LaY2Co2B2P3 (I4/mmm)

LaY2Co2B2P3 was built from LaY2Co2B2N3 (I4/mmm) by replacing N by P.

PBEsol: plane-wave DFT (VASP), gave the structure
PET-OMat-S: machine-learned potential, relaxed for itself

Computing times, on virtual CPUs of a shared Intel Xeon server
Method | k-points | One run
PBEsol (VASP) | 9×9×9 | not given
r2SCAN (VASP) | 9×9×9 | not given
OFR2 (VASP) | 9×9×9 | not given
HSE06 (VASP) | 5×5×5 | not given
PET-OMat-S | n/a | under 1 s on 1 CPU
PBEsol+DMFT (w2dynamics) | 10×10×10 | 8.8 min on 8 CPUs
One run is the wall time to compute the 10-atom cell from scratch, at fixed geometry with those k-points, plus any analysis of its bands, orbitals and charges, which differs between methods. DMFT's k-points and times are for primitive cells, which can have fewer atoms, and one run covers its bands and all the iterations of its loop.

A machine-learned potential finds that this structure, once disturbed, distorts and gains at least 51 meV per atom. The properties listed below are for a state with no moment on Co. The formation energy's elemental references include orthorhombic P.

{"space_group": "I4/mmm (No. 139)", "abc_angstrom": [3.894, 3.894, 21.842], "angles": [90, 90, 90], "sites": [["B", "4e", 0, 0, 0.2175], ["P", "2b", 0, 0, 0.5], ["P", "4e", 0, 0, 0.1285], ["Co", "4d", 0, 0.5, 0.25], ["Y", "4e", 0, 0, 0.359], ["La", "2a", 0, 0, 0]]}

La has 6 P at 2.75 to 2.81 Å.

At 0 K, PET-OMat-S finds it unstable against strain.

Method | Formation energy (eV/atom) | Volume per atom (Å³)
PBEsol | −0.867 | 16.56
PET-OMat-S | −0.838 | 17.28

It has no band gap in PBEsol. Dynamical mean-field theory (PBEsol+DMFT in w2dynamics; U = 8.1 eV and J = 0.88 eV on Co d; a static U of 2 eV on P p; no 4f states) describes the paramagnet at 600 K. Such results depend on U and J, and some true Mott insulators stay metals. The paramagnet is a Fermi liquid. It has a mass enhancement of 1.5 and no large unscreened d moment.